Relaxed structures: NaVS2

The crystal structure of NaVS2 was changed from R3m to R-3m or P-3m1. The composition was held, and the atoms and the lattice relaxed within each structure's symmetry.

NaVS2 (R3m), spin-polarized, unstable to distortion according to a learned potential, relaxed in PBE (GPAW):
{"group": "R3m", "cell": {"a": 3.57, "c": 20.022}, "sites": [["Na", "3a", 0, 0, 0.8338], ["S", "3a", 0, 0, 0.4025], ["S", "3a", 0, 0, 0.6015], ["V", "3a", 0, 0, 0.0022]]}

NaVS2 (R-3m), spin-polarized, unstable to distortion according to a learned potential, relaxed in PBE (GPAW):
{"group": "R-3m", "cell": {"a": 3.587, "c": 19.633}, "sites": [["Na", "3b", 0, 0, 0.5], ["S", "6c", 0, 0, 0.2654], ["V", "3a", 0, 0, 0]]}

NaVS2 (P-3m1), spin-polarized, unstable to distortion according to a learned potential, relaxed in PBE (GPAW):
{"group": "P-3m1", "cell": {"a": 3.563, "c": 6.671}, "sites": [["Na", "1b", 0, 0, 0.5], ["S", "2d", "1/3", "2/3", 0.2028], ["V", "1a", 0, 0, 0]]}

NaVS2 (P-3m1), spin-polarized, unstable to distortion according to a learned potential, relaxed in PBEsol (VASP):
{"group": "P-3m1", "cell": {"a": 3.501, "c": 6.625}, "sites": [["Na", "1b", 0, 0, 0.5], ["S", "2d", "1/3", "2/3", 0.2026], ["V", "1a", 0, 0, 0]]}
